Relaxed structures: Ag3In2BiO6

Films of Ag3In2BiO6 with (010) faces were cut to different thicknesses. Each has the bulk's composition, and bare surfaces. Indices refer to the conventional cell of the ordered crystal (C2/m). The in-plane lattice was held at the bulk's, and all atoms relaxed.

The (010) surface of Ag3In2BiO6 (C2/m), 5.1 Å film, relaxed in PBEsol:
12
Lattice="6.5944 0.0001 0 -1.7536 5.6082 0 0 0 16.7823" pbc="T T F"
O 1.895 0.856 6.679
O 2.946 4.752 6.679
In 2.42 2.804 6.804
Ag 0 0 6.864
Bi 3.297 0 8.391
O 3.791 2.25 8.391
Ag -0.877 2.804 8.391
O 1.05 3.358 8.391
Ag 0 0 9.919
In 2.42 2.804 9.978
O 1.895 0.856 10.103
O 2.946 4.752 10.103

The (010) surface of Ag3In2BiO6 (C2/m), 10.2 Å film, relaxed in PBEsol:
24
Lattice="6.5944 0.0001 0 -1.7536 5.6082 0 0 0 21.8739" pbc="T T F"
O 1.861 0.889 6.629
O 2.98 4.719 6.629
Ag 0 0 6.832
In 2.42 2.804 6.909
Bi 3.297 0 8.25
O 3.755 2.268 8.515
O 1.086 3.34 8.515
Ag -0.877 2.804 8.623
Ag 0 0 10.137
O 1.965 0.648 10.11
O 2.876 4.96 10.11
In 2.42 2.804 10.18
In 3.297 0 11.694
Ag -0.877 2.804 11.736
O 3.753 2.156 11.764
O 1.088 3.452 11.764
Ag 0 0 13.251
O 1.963 0.536 13.359
O 2.878 5.072 13.359
Bi 2.42 2.804 13.624
In 3.297 0 14.965
Ag -0.877 2.804 15.042
O 3.856 1.915 15.245
O 0.984 3.693 15.245

The (010) surface of Ag3In2BiO6 (C2/m), 15.3 Å film, relaxed in PBEsol:
36
Lattice="6.5944 0.0001 0 -1.7536 5.6082 0 0 0 26.9655" pbc="T T F"
O 1.869 0.879 6.638
O 2.972 4.73 6.638
Ag 0 0 6.831
In 2.42 2.804 6.876
Bi 3.297 0 8.276
O 3.755 2.272 8.48
O 1.086 3.337 8.48
Ag -0.877 2.804 8.579
O 1.965 0.649 10.147
In 2.42 2.804 10.132
O 2.876 4.96 10.147
Ag 0 0 10.181
Ag -0.877 2.804 11.637
O 3.775 2.138 11.696
O 1.065 3.47 11.696
In 3.297 0 11.763
Ag 0 0 13.483
O 2.001 0.492 13.483
Bi 2.42 2.804 13.483
O 2.84 5.116 13.483
In 3.297 0 15.202
O 3.775 2.138 15.269
Ag -0.877 2.804 15.328
O 1.065 3.47 15.269
Ag 0 0 16.785
O 1.965 0.649 16.818
In 2.42 2.804 16.833
O 2.876 4.96 16.818
Ag -0.877 2.804 18.387
O 3.755 2.272 18.485
O 1.086 3.337 18.485
Bi 3.297 0 18.69
Ag 0 0 20.135
In 2.42 2.804 20.089
O 1.869 0.879 20.328
O 2.972 4.73 20.328
